Relaxed structures: Nb4Pt5Ge5

One point defect at a time was put into Nb4Pt5Ge5: Pt vacancy (8-fold site); Pt vacancy (7-fold site). The perfect cell has 28 atoms. Its lattice was held, and the atoms relaxed.

Nb4Pt5Ge5 (C2), relaxed in HSE06 (our DFT code):
{"group": "C2", "cell": {"a": 13.35, "b": 6.011, "c": 9.44, "beta": 135.0}, "sites": [["Ge", "2b", 0, 0.7501, 0.5], ["Ge", "4c", 0.0917, 0.2458, 0.3069], ["Ge", "4c", 0.2152, 0.7542, 0.1235], ["Nb", "4c", 0.0996, 0.7494, 0.3], ["Nb", "4c", 0.2005, 0.2506, 0.1009], ["Pt", "2a", 0, 0, 0], ["Pt", "4c", 0.1052, 0.5142, 0.8154], ["Pt", "4c", 0.2102, 0.9858, 0.6051]]}

Nb4Pt5Ge5 (started in C2), relaxed in PBEsol (our DFT code):
28
Lattice="4.7131 -4.7133 -2.9985 4.713 4.7135 -2.9991 9.4269 -0.0005 5.9989" pbc="T T T"
Ge 7.398 -0.866 -4.521
Pt 8.438 -2.734 -3.08
Pt 12.161 -0.989 -2.916
Pt 6.692 0.988 -2.917
Ge 6.741 -3.847 -1.522
Nb 3.775 -2.825 -1.499
Ge 10.293 -2.028 -1.476
Nb 7.538 -0.938 -1.499
Ge 4.713 0 -1.499
Ge 14.14 0 -1.498
Nb 11.315 0.938 -1.499
Ge 8.56 2.027 -1.476
Nb 5.651 2.825 -1.499
Pt 5.702 -1.979 -0.081
Pt 13.151 1.979 -0.081
Pt 0 0 0
Pt 9.427 0 0.001
Pt 11.405 -3.725 0.083
Ge 13.273 -2.687 1.523
Nb 10.365 -1.889 1.5
Ge 7.399 -0.867 1.477
Ge 11.454 0.866 1.478
Nb 8.489 1.889 1.5
Ge 15.006 2.685 1.523
Nb 12.252 3.775 1.5
Pt 10.415 2.735 2.918
Pt 12.161 -0.989 3.082
Nb 11.315 0.938 4.499

Nb4Pt5Ge5 (started in C2), relaxed in r2SCAN (our DFT code):
28
Lattice="4.7349 -4.7349 -3.015 4.7349 4.7349 -3.015 9.4697 0 6.0301" pbc="T T T"
Ge 7.429 -0.869 -4.545
Pt 8.473 -2.743 -3.1
Pt 12.212 -0.997 -2.93
Pt 6.727 0.997 -2.931
Ge 6.776 -3.866 -1.529
Nb 3.795 -2.837 -1.506
Ge 10.338 -2.042 -1.485
Nb 7.572 -0.94 -1.509
Ge 4.735 0 -1.508
Ge 14.205 0 -1.508
Nb 11.368 0.941 -1.509
Ge 8.601 2.041 -1.485
Nb 5.675 2.837 -1.506
Pt 5.732 -1.991 -0.084
Pt 13.207 1.992 -0.084
Pt 0 0 0
Pt 9.47 0 0
Pt 11.462 -3.738 0.084
Ge 13.336 -2.694 1.53
Nb 10.41 -1.898 1.509
Ge 7.429 -0.869 1.485
Ge 11.511 0.869 1.486
Nb 8.529 1.898 1.509
Ge 15.073 2.693 1.53
Nb 12.307 3.794 1.506
Pt 10.467 2.744 2.931
Pt 12.212 -0.997 3.1
Nb 11.368 0.941 4.521

Nb4Pt5Ge5 (started in C2), relaxed in optB88-vdW (CP2K):
28
Lattice="4.7924 -4.7924 -3.0528 4.7924 4.7924 -3.0528 9.5847 0 6.1056" pbc="T T T"
Ge 7.497 -0.869 -4.605
Pt 8.57 -2.77 -3.149
Pt 12.356 -1.015 -2.957
Pt 6.814 1.015 -2.957
Ge 6.88 -3.923 -1.552
Nb 3.844 -2.879 -1.525
Ge 10.454 -2.088 -1.501
Nb 7.671 -0.948 -1.528
Ge 4.792 0 -1.526
Ge 14.377 0 -1.526
Nb 11.499 0.948 -1.529
Ge 8.716 2.086 -1.501
Nb 5.741 2.879 -1.524
Pt 5.807 -2.022 -0.096
Pt 13.362 2.022 -0.096
Pt 0 0 0
Pt 9.585 0 0
Pt 11.606 -3.777 0.096
Nb 10.533 -1.913 1.528
Ge 7.497 -0.869 1.501
Ge 11.672 0.869 1.501
Nb 8.637 1.914 1.528
Nb 12.464 3.845 1.525
Ge 13.508 -2.706 1.552
Ge 15.246 2.705 1.552
Pt 10.6 2.771 2.956
Pt 12.356 -1.015 3.149
Nb 11.499 0.948 4.577

A neutral Pt vacancy (8-fold site) in Nb4Pt5Ge5 (C2), 28-atom cell, relaxed in HSE06 (our DFT code):
27
Lattice="4.7198 -4.7198 -3.0057 4.7198 4.7198 -3.0057 9.4396 0 6.0113" pbc="T T T"
Ge 7.395 -0.875 -4.513
Pt 8.423 -2.714 -3.041
Pt 4.718 4.712 -3.006
Pt 12.169 -1.02 -2.87
Pt 6.722 0.985 -2.885
Ge 6.761 -3.845 -1.464
Nb 3.786 -2.827 -1.499
Ge 4.732 -0.013 -1.476
Ge 14.151 0.015 -1.529
Nb 5.64 2.824 -1.477
Ge 10.297 -1.967 -1.441
Ge 8.591 1.99 -1.444
Nb 7.733 -0.846 -1.311
Nb 11.141 0.832 -1.346
Pt 13.156 1.99 -0.15
Pt 5.735 -1.987 -0.061
Pt 11.43 -3.686 0.063
Nb 10.29 -1.697 1.323
Nb 8.607 1.694 1.335
Ge 11.438 0.852 1.425
Ge 13.28 -2.676 1.485
Ge 7.451 -0.853 1.461
Ge 15.025 2.663 1.487
Nb 12.269 3.8 1.467
Pt 10.437 2.712 2.877
Pt 12.16 -1.001 3.061
Nb 11.331 0.937 4.512

A neutral Pt vacancy (8-fold site) in Nb4Pt5Ge5 (C2), 28-atom cell, relaxed in PBEsol (our DFT code):
27
Lattice="4.7131 -4.7133 -2.9985 4.713 4.7135 -2.9991 9.4269 -0.0005 5.9989" pbc="T T T"
Ge 7.385 -0.874 -4.5
Pt 8.412 -2.708 -3.025
Pt 4.712 4.705 -2.999
Pt 12.159 -1.024 -2.862
Pt 6.71 0.982 -2.878
Ge 6.75 -3.841 -1.454
Nb 3.782 -2.822 -1.497
Ge 4.723 -0.012 -1.471
Ge 14.135 0.015 -1.526
Nb 5.632 2.823 -1.474
Ge 10.282 -1.95 -1.434
Ge 8.582 1.973 -1.438
Nb 7.733 -0.835 -1.296
Nb 11.112 0.821 -1.335
Pt 13.133 1.981 -0.152
Pt 5.728 -1.983 -0.056
Pt 11.413 -3.677 0.058
Nb 10.265 -1.683 1.312
Nb 8.606 1.675 1.322
Ge 11.408 0.849 1.418
Ge 13.261 -2.674 1.48
Ge 7.451 -0.85 1.457
Ge 15.002 2.656 1.481
Nb 12.256 3.797 1.463
Pt 10.423 2.711 2.871
Pt 12.14 -0.998 3.05
Nb 11.316 0.936 4.506

A neutral Pt vacancy (8-fold site) in Nb4Pt5Ge5 (C2), 28-atom cell, relaxed in r2SCAN (our DFT code):
27
Lattice="4.7349 -4.7349 -3.015 4.7349 4.7349 -3.015 9.4697 0 6.0301" pbc="T T T"
Ge 7.416 -0.877 -4.523
Pt 8.45 -2.721 -3.048
Pt 4.733 4.727 -3.015
Pt 12.209 -1.026 -2.879
Pt 6.744 0.99 -2.895
Ge 6.785 -3.856 -1.464
Nb 3.801 -2.835 -1.505
Ge 4.748 -0.013 -1.482
Ge 14.196 0.015 -1.533
Nb 5.657 2.835 -1.483
Ge 10.328 -1.959 -1.44
Ge 8.622 1.982 -1.443
Nb 7.76 -0.845 -1.311
Nb 11.172 0.831 -1.348
Pt 13.194 1.995 -0.151
Pt 5.754 -1.994 -0.06
Pt 11.468 -3.696 0.062
Nb 10.319 -1.701 1.324
Nb 8.638 1.694 1.335
Ge 11.46 0.851 1.424
Ge 13.321 -2.682 1.485
Ge 7.488 -0.853 1.46
Ge 15.073 2.669 1.488
Nb 12.31 3.814 1.472
Pt 10.473 2.72 2.887
Pt 12.196 -1.005 3.069
Nb 11.368 0.939 4.529

A neutral Pt vacancy (8-fold site) in Nb4Pt5Ge5 (C2), 28-atom cell, relaxed in optB88-vdW (CP2K):
27
Lattice="4.7924 -4.7924 -3.0528 4.7924 4.7924 -3.0528 9.5847 0 6.1056" pbc="T T T"
Ge 7.484 -0.878 -4.584
Pt 8.548 -2.745 -3.095
Pt 4.792 4.784 -3.052
Pt 12.351 -1.049 -2.903
Pt 6.832 1.008 -2.921
Ge 14.372 0.014 -1.554
Ge 6.894 -3.916 -1.484
Nb 3.852 -2.874 -1.524
Ge 4.803 -0.012 -1.499
Nb 5.723 2.877 -1.501
Ge 10.435 -1.978 -1.44
Nb 11.304 0.838 -1.369
Ge 8.743 2.003 -1.444
Nb 7.856 -0.851 -1.33
Pt 13.345 2.026 -0.165
Pt 5.83 -2.027 -0.069
Pt 11.615 -3.733 0.07
Nb 10.439 -1.719 1.345
Ge 11.594 0.845 1.424
Nb 8.746 1.709 1.356
Ge 13.495 -2.69 1.506
Ge 7.579 -0.844 1.462
Ge 15.243 2.673 1.51
Nb 12.469 3.865 1.488
Pt 10.609 2.747 2.911
Pt 12.335 -1.021 3.117
Nb 11.501 0.946 4.585

A neutral Pt vacancy (7-fold site) in Nb4Pt5Ge5 (C2), 28-atom cell, relaxed in HSE06 (our DFT code):
27
Lattice="4.7198 -4.7198 -3.0057 4.7198 4.7198 -3.0057 9.4396 0 6.0113" pbc="T T T"
Pt 9.451 -0.005 -5.975
Ge 7.461 -0.833 -4.501
Nb 8.318 1.79 -4.315
Pt 8.48 -2.676 -3.097
Pt 12.177 -1.014 -2.972
Nb 7.444 -0.696 -1.661
Nb 5.809 2.602 -1.644
Ge 6.751 -3.831 -1.546
Ge 10.296 -2.018 -1.507
Ge 14.154 0.002 -1.508
Nb 11.36 0.928 -1.547
Ge 8.532 1.961 -1.541
Ge 4.735 0.019 -1.438
Pt 5.711 -1.978 -0.131
Pt 13.173 1.994 -0.068
Pt 9.43 0 -0.036
Pt 11.431 -3.72 0.084
Ge 7.401 -0.865 1.441
Nb 10.391 -1.879 1.515
Ge 11.47 0.859 1.494
Nb 8.498 1.889 1.508
Nb 12.27 3.784 1.524
Ge 13.294 -2.706 1.588
Ge 15.062 2.701 1.594
Pt 10.423 2.743 2.948
Pt 12.184 -1.004 3.144
Nb 11.341 0.963 4.542

A neutral Pt vacancy (7-fold site) in Nb4Pt5Ge5 (C2), 28-atom cell, relaxed in PBEsol (our DFT code):
27
Lattice="4.7131 -4.7133 -2.9985 4.713 4.7135 -2.9991 9.4269 -0.0005 5.9989" pbc="T T T"
Pt 9.435 -0.012 -5.949
Ge 7.425 -0.822 -4.479
Nb 8.303 1.784 -4.304
Pt 8.478 -2.667 -3.095
Nb 7.436 -0.691 -1.661
Nb 5.807 2.597 -1.649
Ge 6.747 -3.821 -1.544
Ge 10.292 -2.011 -1.505
Ge 4.737 0.028 -1.464
Ge 14.133 0.002 -1.502
Nb 11.342 0.932 -1.544
Ge 8.517 1.954 -1.547
Pt 5.704 -1.969 -0.138
Pt 13.156 1.991 -0.06
Pt 9.42 -0.001 -0.037
Pt 7.454 3.705 0.027
Pt 11.412 -3.719 0.084
Ge 7.394 -0.865 1.44
Nb 10.376 -1.874 1.512
Ge 11.452 0.858 1.497
Nb 8.488 1.883 1.498
Nb 12.252 3.779 1.532
Ge 13.269 -2.709 1.589
Ge 15.042 2.676 1.594
Pt 10.402 2.738 2.951
Pt 12.169 -1.001 3.145
Nb 11.321 0.958 4.545

A neutral Pt vacancy (7-fold site) in Nb4Pt5Ge5 (C2), 28-atom cell, relaxed in r2SCAN (our DFT code):
27
Lattice="4.7349 -4.7349 -3.015 4.7349 4.7349 -3.015 9.4697 0 6.0301" pbc="T T T"
Pt 9.481 -0.006 -5.991
Ge 7.482 -0.833 -4.507
Nb 8.342 1.792 -4.33
Pt 8.508 -2.684 -3.107
Pt 12.215 -1.018 -2.983
Nb 7.465 -0.7 -1.666
Nb 5.825 2.608 -1.656
Nb 11.395 0.931 -1.551
Ge 8.548 1.96 -1.556
Ge 6.772 -3.841 -1.548
Ge 10.332 -2.025 -1.514
Ge 4.758 0.023 -1.452
Ge 14.199 0.003 -1.512
Pt 5.729 -1.985 -0.132
Pt 13.215 2.004 -0.067
Pt 9.461 -0.001 -0.036
Pt 11.469 -3.73 0.084
Ge 7.423 -0.868 1.448
Nb 10.424 -1.882 1.518
Ge 11.511 0.863 1.502
Nb 8.528 1.894 1.509
Nb 12.31 3.798 1.533
Ge 13.336 -2.712 1.592
Ge 15.114 2.705 1.6
Pt 10.458 2.75 2.959
Pt 12.224 -1.006 3.157
Nb 11.376 0.965 4.561

A neutral Pt vacancy (7-fold site) in Nb4Pt5Ge5 (C2), 28-atom cell, relaxed in optB88-vdW (CP2K):
27
Lattice="4.7924 -4.7924 -3.0528 4.7924 4.7924 -3.0528 9.5847 0 6.1056" pbc="T T T"
Pt 9.595 -0.012 -6.06
Ge 7.515 -0.804 -4.548
Nb 8.457 1.81 -4.393
Pt 8.61 -2.702 -3.163
Pt 12.363 -1.037 -3.01
Nb 7.564 -0.712 -1.684
Nb 5.886 2.655 -1.672
Ge 6.884 -3.9 -1.573
Nb 11.528 0.941 -1.572
Ge 8.64 1.985 -1.593
Ge 10.451 -2.068 -1.526
Ge 4.838 0.036 -1.514
Ge 14.373 0.004 -1.53
Pt 5.807 -2.015 -0.148
Pt 13.37 2.036 -0.074
Pt 9.577 0.001 -0.037
Pt 11.615 -3.768 0.099
Nb 10.545 -1.893 1.542
Ge 7.489 -0.866 1.467
Ge 11.671 0.865 1.521
Nb 8.638 1.911 1.528
Ge 13.508 -2.725 1.617
Ge 15.294 2.674 1.639
Nb 12.469 3.85 1.557
Pt 10.592 2.779 2.993
Pt 12.365 -1.022 3.213
Nb 11.507 0.97 4.625
